Monoclinic CoNi3Al4Si4 from first principles

This crystal was modelled from CoNi3Si8 (C2/m; itself made from NiSi2 by substitution) by making a 2 + 2 superlattice of Si and Al (100) planes ({111} on the underlying cubic axes).

Method
The geometry is from LDA (VASP, 450 eV cutoff) under symmetry constraints. Values from the machine-learned potential MACE-MPA-0 follow a separate relaxation.

Computing times, on virtual CPUs of a shared server
Method | k-points | One run
LDA (VASP) | 8×5×8 | 1.8 min on 4 CPUs
r2SCAN (VASP) | 8×5×8 | 3.9 min on 12 CPUs
MACE-MPA-0 | n/a | under 1 s on 1 CPU
One run is the wall time to compute the 12-atom cell from scratch, at fixed geometry with those k-points, plus any analysis of its bands, orbitals and charges, which differs between methods.

The density of states is a broadened average over interpolated bands, and can be 20% or more from the value at the Fermi level itself. The properties listed below are for a state with no moment on Co or Ni.

Structure
The crystal is monoclinic (Cm). Its primitive cell in POSCAR format:
CoNi3Al4Si4
1.0
3.8558 0 0
0 6.6808 -0.0497
1.9279 1.0876 6.251
Al Si Co Ni
4 4 1 3
Direct
0.4391 0.8143 0.1218
0.3116 0.4377 0.3768
0.9399 0.3102 0.1202
0.8132 0.9394 0.3735
0.1896 0.0667 0.6207
0.058 0.6864 0.8839
0.6906 0.5682 0.6189
0.5573 0.1768 0.8853
0.0094 0.0004 0.9811
0.5083 0.4997 0.9834
0.7411 0.251 0.5178
0.2417 0.7493 0.5165

Properties
Method | Formation energy (eV/atom) | Volume per atom (Å³) | Bulk modulus (GPa) | Density of states within 0.4 eV of E_F (states/eV per atom)
LDA | −0.551 | 13.44 | n/a | 0.37
MACE-MPA-0 | −0.493 | 14.01 | 138 | n/a

It has no band gap in LDA.

Stability
At 0 K, MACE-MPA-0 finds no imaginary vibration in a supercell of 24 atoms.